LiV2OF7 (Cm)

The starting structure is Materials Project mp-1285272.

VASP relaxed the atoms and the lattice in PBE+U, with PBE PAW potentials (Li_sv, O, F, V_pv), a 520 eV cutoff, Gaussian smearing of 0.05 eV, U = 3.25 eV on V d and 5×5×5 k-points along the computed cell's own vectors. r2SCAN was run once at that geometry, with no U, from the same starting spins. The spins are collinear and spin–orbit coupling is left out, so no moment has an orbital part. An atom's moment is the part within a sphere round it, so the atoms' moments needn't add up to the cell's. In a test, such moments on V to Ni lay typically 0.2 to 0.4 μB from measured ordered moments. In a test, a search of spin orders like the one below ended with antiparallel spins for three in four known antiferromagnets, and with parallel ones for seven in eight ferromagnets.

Computing times, on virtual CPUs of a shared Intel Xeon server
Method | k-points | Work | Runs | Total CPU time
PBE+U (VASP) | 5×5×5 | 1 cell of 11 atoms, relaxed | 6 | 2.2 h
r2SCAN (VASP) | 5×5×5 | 1 cell of 11 atoms, fixed geometry | 1 | 45 min
A total includes any relaxation, mostly from another method's geometry, and further runs for band edges, spin states, other properties or references, whose cells and meshes can differ.

The relaxed crystal lies within 0.1 Å of the higher symmetry Imm2. In a test of crystals so near a higher symmetry, about one in twenty had stopped over 1 meV per atom short of its minimum. The PBE+U formation energy is against the pure elements, each relaxed by the same method but with no U on V. It includes the fitted corrections of Wang et al. (2021) that the Materials Project uses: −0.687 eV for each O, −0.462 eV for each F and −1.700 eV for each V. In a test on known compounds, such values lay typically 0.05 eV per atom from measured enthalpies, and over 0.18 in one case of ten. It doesn't show whether the crystal is stable against other compounds.

The crystal is monoclinic, Cm (No. 8), with a = 9.815 Å, b = 6.044 Å, c = 6.452 Å, β = 131.0°. These and the sites are of the conventional cell, and the computed one has 11 atoms.

Element | Site | Position | Spin moment in PBE+U (μB) | Spin moment in r2SCAN (μB)
Li | 2a | 0.1945, 0, 0.9550 | 0.00 | 0.00
O | 2a | 0.9203, 0, 0.6802 | −0.02 | −0.02
F | 2a | 0.5844, 0, 0.3466 | 0.00 | 0.01
F | 2a | 0.0894, 0, 0.3518 | 0.01 | 0.02
F | 2a | 0.4311, 0, 0.6904 | 0.00 | 0.01
F | 4b | 0.2474, 0.2324, 0.2280 | −0.03 | −0.03
F | 4b | 0.2502, 0.2324, 0.7916 | −0.03 | −0.03
V | 4b | 0.2638, 0.2572, 0.5246 | 1.03 | 1.01

Property | Method and value
Net spin moment of the 11-atom cell | PBE+U gives 2.00 μB, r2SCAN gives 2.00 μB
Formation energy | PBE+U gives −2.980 eV/atom
Volume | PBE+U gives 13.12 Å³ per atom

In PBE+U the state given has parallel spins, and a gap at the computed k-points. Its spins started with sizes of 3 μB on V. The crystal was first relaxed from a start with parallel spins, and two other patterns of signs were then tried at that geometry. The first state is the one given. The nearest other had antiparallel spins that cancel, and lay within 1 meV per atom of V of it, above or below. So small a difference leaves the true order open. The relaxation kept the symmetry of the atoms and their starting spins. Any distortions of under 0.02 Å were then averaged out.